Relaxed structures: BaZnSb2

Biaxial strain was applied to BaZnSb2 in the (001) plane. Positive strain is tensile. Indices refer to the conventional cell of the ordered crystal (P4/nmm). The atoms and the rest of the lattice relaxed, so that the only stress is the imposed one.

BaZnSb2 (P4/nmm), unstable to distortion according to a learned potential, relaxed in PBEsol (our DFT code):
{"group": "P4/nmm", "origin": 2, "cell": {"a": 4.427, "c": 11.794}, "sites": [["Ba", "2c", 0.25, 0.25, 0.7371], ["Sb", "2b", 0.25, 0.75, 0.5], ["Sb", "2c", 0.25, 0.25, 0.1362], ["Zn", "2a", 0.25, 0.75, 0]]}

BaZnSb2 (P4/nmm), unstable to distortion according to a learned potential, relaxed in r2SCAN+SOC (our DFT code):
{"group": "P4/nmm", "origin": 2, "cell": {"a": 4.474, "c": 12.154}, "sites": [["Ba", "2c", 0.25, 0.25, 0.7331], ["Sb", "2b", 0.25, 0.75, 0.5], ["Sb", "2c", 0.25, 0.25, 0.132], ["Zn", "2a", 0.25, 0.75, 0]]}

BaZnSb2 (P4/nmm), unstable to distortion according to a learned potential, relaxed in HSE12s (our DFT code):
{"group": "P4/nmm", "origin": 2, "cell": {"a": 4.455, "c": 12.259}, "sites": [["Ba", "2c", 0.25, 0.25, 0.7295], ["Sb", "2b", 0.25, 0.75, 0.5], ["Sb", "2c", 0.25, 0.25, 0.1338], ["Zn", "2a", 0.25, 0.75, 0]]}

BaZnSb2 (P4/nmm), unstable to distortion according to a learned potential, relaxed in HSE06 (our DFT code):
{"group": "P4/nmm", "origin": 2, "cell": {"a": 4.454, "c": 12.221}, "sites": [["Ba", "2c", 0.25, 0.25, 0.7301], ["Sb", "2b", 0.25, 0.75, 0.5], ["Sb", "2c", 0.25, 0.25, 0.1339], ["Zn", "2a", 0.25, 0.75, 0]]}

BaZnSb2 (P4/nmm), unstable to distortion according to a learned potential, relaxed in rev-vdW-DF2 (CP2K):
{"group": "P4/nmm", "origin": 2, "cell": {"a": 4.552, "c": 11.964}, "sites": [["Ba", "2c", 0.25, 0.25, 0.7371], ["Sb", "2b", 0.25, 0.75, 0.5], ["Sb", "2c", 0.25, 0.25, 0.1369], ["Zn", "2a", 0.25, 0.75, 0]]}

BaZnSb2 (P4/nmm), +0.8% biaxial strain in the (001) plane, relaxed in r2SCAN (our DFT code):
{"group": "P4/nmm", "origin": 2, "cell": {"a": 4.506, "c": 12.096}, "sites": [["Ba", "2c", 0.25, 0.25, 0.7344], ["Sb", "2b", 0.25, 0.75, 0.5], ["Sb", "2c", 0.25, 0.25, 0.1318], ["Zn", "2a", 0.25, 0.75, 0]]}

BaZnSb2 (P4/nmm), +0.8% biaxial strain in the (001) plane, relaxed in PBEsol (our DFT code):
{"group": "P4/nmm", "origin": 2, "cell": {"a": 4.463, "c": 11.7}, "sites": [["Ba", "2c", 0.25, 0.25, 0.7386], ["Sb", "2b", 0.25, 0.75, 0.5], ["Sb", "2c", 0.25, 0.25, 0.1363], ["Zn", "2a", 0.25, 0.75, 0]]}

BaZnSb2 (P4/nmm), +0.8% biaxial strain in the (001) plane, relaxed in r2SCAN+SOC (our DFT code):
{"group": "P4/nmm", "origin": 2, "cell": {"a": 4.509, "c": 12.069}, "sites": [["Ba", "2c", 0.25, 0.25, 0.7347], ["Sb", "2b", 0.25, 0.75, 0.5], ["Sb", "2c", 0.25, 0.25, 0.1319], ["Zn", "2a", 0.25, 0.75, 0]]}

BaZnSb2 (P4/nmm), +0.8% biaxial strain in the (001) plane, relaxed in HSE12s (our DFT code):
{"group": "P4/nmm", "origin": 2, "cell": {"a": 4.49, "c": 12.182}, "sites": [["Ba", "2c", 0.25, 0.25, 0.7306], ["Sb", "2b", 0.25, 0.75, 0.5], ["Sb", "2c", 0.25, 0.25, 0.1338], ["Zn", "2a", 0.25, 0.75, 0]]}

BaZnSb2 (P4/nmm), +0.8% biaxial strain in the (001) plane, relaxed in HSE06 (our DFT code):
{"group": "P4/nmm", "origin": 2, "cell": {"a": 4.49, "c": 12.143}, "sites": [["Ba", "2c", 0.25, 0.25, 0.7312], ["Sb", "2b", 0.25, 0.75, 0.5], ["Sb", "2c", 0.25, 0.25, 0.1339], ["Zn", "2a", 0.25, 0.75, 0]]}

BaZnSb2 (P4/nmm), +0.8% biaxial strain in the (001) plane, relaxed in rev-vdW-DF2 (CP2K):
{"group": "P4/nmm", "origin": 2, "cell": {"a": 4.588, "c": 11.871}, "sites": [["Ba", "2c", 0.25, 0.25, 0.7386], ["Sb", "2b", 0.25, 0.75, 0.5], ["Sb", "2c", 0.25, 0.25, 0.137], ["Zn", "2a", 0.25, 0.75, 0]]}

BaZnSb2 (P4/nmm), +1.6% biaxial strain in the (001) plane, relaxed in r2SCAN (our DFT code):
{"group": "P4/nmm", "origin": 2, "cell": {"a": 4.541, "c": 12.007}, "sites": [["Ba", "2c", 0.25, 0.25, 0.7359], ["Sb", "2b", 0.25, 0.75, 0.5], ["Sb", "2c", 0.25, 0.25, 0.1317], ["Zn", "2a", 0.25, 0.75, 0]]}

BaZnSb2 (P4/nmm), +1.6% biaxial strain in the (001) plane, relaxed in PBEsol (our DFT code):
{"group": "P4/nmm", "origin": 2, "cell": {"a": 4.498, "c": 11.606}, "sites": [["Ba", "2c", 0.25, 0.25, 0.7401], ["Sb", "2b", 0.25, 0.75, 0.5], ["Sb", "2c", 0.25, 0.25, 0.1365], ["Zn", "2a", 0.25, 0.75, 0]]}

BaZnSb2 (P4/nmm), +1.6% biaxial strain in the (001) plane, relaxed in r2SCAN+SOC (our DFT code):
{"group": "P4/nmm", "origin": 2, "cell": {"a": 4.545, "c": 11.985}, "sites": [["Ba", "2c", 0.25, 0.25, 0.736], ["Sb", "2b", 0.25, 0.75, 0.5], ["Sb", "2c", 0.25, 0.25, 0.1318], ["Zn", "2a", 0.25, 0.75, 0]]}

BaZnSb2 (P4/nmm), +1.6% biaxial strain in the (001) plane, relaxed in HSE12s (our DFT code):
{"group": "P4/nmm", "origin": 2, "cell": {"a": 4.526, "c": 12.106}, "sites": [["Ba", "2c", 0.25, 0.25, 0.7317], ["Sb", "2b", 0.25, 0.75, 0.5], ["Sb", "2c", 0.25, 0.25, 0.1338], ["Zn", "2a", 0.25, 0.75, 0]]}

BaZnSb2 (P4/nmm), +1.6% biaxial strain in the (001) plane, relaxed in HSE06 (our DFT code):
{"group": "P4/nmm", "origin": 2, "cell": {"a": 4.525, "c": 12.064}, "sites": [["Ba", "2c", 0.25, 0.25, 0.7324], ["Sb", "2b", 0.25, 0.75, 0.5], ["Sb", "2c", 0.25, 0.25, 0.1339], ["Zn", "2a", 0.25, 0.75, 0]]}

BaZnSb2 (P4/nmm), +1.6% biaxial strain in the (001) plane, relaxed in rev-vdW-DF2 (CP2K):
{"group": "P4/nmm", "origin": 2, "cell": {"a": 4.624, "c": 11.776}, "sites": [["Ba", "2c", 0.25, 0.25, 0.7401], ["Sb", "2b", 0.25, 0.75, 0.5], ["Sb", "2c", 0.25, 0.25, 0.1372], ["Zn", "2a", 0.25, 0.75, 0]]}

BaZnSb2 (P4/nmm), +2.4% biaxial strain in the (001) plane, relaxed in r2SCAN (our DFT code):
{"group": "P4/nmm", "origin": 2, "cell": {"a": 4.577, "c": 11.923}, "sites": [["Ba", "2c", 0.25, 0.25, 0.7373], ["Sb", "2b", 0.25, 0.75, 0.5], ["Sb", "2c", 0.25, 0.25, 0.1315], ["Zn", "2a", 0.25, 0.75, 0]]}

BaZnSb2 (P4/nmm), +2.4% biaxial strain in the (001) plane, relaxed in PBEsol (our DFT code):
{"group": "P4/nmm", "origin": 2, "cell": {"a": 4.534, "c": 11.509}, "sites": [["Ba", "2c", 0.25, 0.25, 0.7416], ["Sb", "2b", 0.25, 0.75, 0.5], ["Sb", "2c", 0.25, 0.25, 0.1365], ["Zn", "2a", 0.25, 0.75, 0]]}

BaZnSb2 (P4/nmm), +2.4% biaxial strain in the (001) plane, relaxed in r2SCAN+SOC (our DFT code):
{"group": "P4/nmm", "origin": 2, "cell": {"a": 4.581, "c": 11.9}, "sites": [["Ba", "2c", 0.25, 0.25, 0.7374], ["Sb", "2b", 0.25, 0.75, 0.5], ["Sb", "2c", 0.25, 0.25, 0.1316], ["Zn", "2a", 0.25, 0.75, 0]]}

BaZnSb2 (P4/nmm), +2.4% biaxial strain in the (001) plane, relaxed in HSE12s (our DFT code):
{"group": "P4/nmm", "origin": 2, "cell": {"a": 4.562, "c": 12.028}, "sites": [["Ba", "2c", 0.25, 0.25, 0.7329], ["Sb", "2b", 0.25, 0.75, 0.5], ["Sb", "2c", 0.25, 0.25, 0.1337], ["Zn", "2a", 0.25, 0.75, 0]]}

BaZnSb2 (P4/nmm), +2.4% biaxial strain in the (001) plane, relaxed in HSE06 (our DFT code):
{"group": "P4/nmm", "origin": 2, "cell": {"a": 4.561, "c": 11.983}, "sites": [["Ba", "2c", 0.25, 0.25, 0.7337], ["Sb", "2b", 0.25, 0.75, 0.5], ["Sb", "2c", 0.25, 0.25, 0.1338], ["Zn", "2a", 0.25, 0.75, 0]]}

BaZnSb2 (P4/nmm), +2.4% biaxial strain in the (001) plane, relaxed in rev-vdW-DF2 (CP2K):
{"group": "P4/nmm", "origin": 2, "cell": {"a": 4.661, "c": 11.678}, "sites": [["Ba", "2c", 0.25, 0.25, 0.7417], ["Sb", "2b", 0.25, 0.75, 0.5], ["Sb", "2c", 0.25, 0.25, 0.1372], ["Zn", "2a", 0.25, 0.75, 0]]}

BaZnSb2 (P4/nmm), +2.4% biaxial strain in the (001) plane, other dimensions held, relaxed in r2SCAN (our DFT code):
{"group": "P4/nmm", "origin": 2, "cell": {"a": 4.577, "c": 12.175}, "sites": [["Ba", "2c", 0.25, 0.25, 0.7351], ["Sb", "2b", 0.25, 0.75, 0.5], ["Sb", "2c", 0.25, 0.25, 0.1299], ["Zn", "2a", 0.25, 0.75, 0]]}

BaZnSb2 (P4/nmm), +2.4% biaxial strain in the (001) plane, other dimensions held, relaxed in PBEsol (our DFT code):
{"group": "P4/nmm", "origin": 2, "cell": {"a": 4.534, "c": 11.794}, "sites": [["Ba", "2c", 0.25, 0.25, 0.7391], ["Sb", "2b", 0.25, 0.75, 0.5], ["Sb", "2c", 0.25, 0.25, 0.1343], ["Zn", "2a", 0.25, 0.75, 0]]}

BaZnSb2 (P4/nmm), +2.4% biaxial strain in the (001) plane, other dimensions held, relaxed in r2SCAN+SOC (our DFT code):
{"group": "P4/nmm", "origin": 2, "cell": {"a": 4.581, "c": 12.155}, "sites": [["Ba", "2c", 0.25, 0.25, 0.7351], ["Sb", "2b", 0.25, 0.75, 0.5], ["Sb", "2c", 0.25, 0.25, 0.13], ["Zn", "2a", 0.25, 0.75, 0]]}

BaZnSb2 (P4/nmm), +2.4% biaxial strain in the (001) plane, other dimensions held, relaxed in HSE12s (our DFT code):
{"group": "P4/nmm", "origin": 2, "cell": {"a": 4.562, "c": 12.257}, "sites": [["Ba", "2c", 0.25, 0.25, 0.7306], ["Sb", "2b", 0.25, 0.75, 0.5], ["Sb", "2c", 0.25, 0.25, 0.1321], ["Zn", "2a", 0.25, 0.75, 0]]}

BaZnSb2 (P4/nmm), +2.4% biaxial strain in the (001) plane, other dimensions held, relaxed in HSE06 (our DFT code):
{"group": "P4/nmm", "origin": 2, "cell": {"a": 4.561, "c": 12.22}, "sites": [["Ba", "2c", 0.25, 0.25, 0.7312], ["Sb", "2b", 0.25, 0.75, 0.5], ["Sb", "2c", 0.25, 0.25, 0.1322], ["Zn", "2a", 0.25, 0.75, 0]]}

BaZnSb2 (P4/nmm), +2.4% biaxial strain in the (001) plane, other dimensions held, relaxed in rev-vdW-DF2 (CP2K):
{"group": "P4/nmm", "origin": 2, "cell": {"a": 4.661, "c": 11.963}, "sites": [["Ba", "2c", 0.25, 0.25, 0.739], ["Sb", "2b", 0.25, 0.75, 0.5], ["Sb", "2c", 0.25, 0.25, 0.1352], ["Zn", "2a", 0.25, 0.75, 0]]}
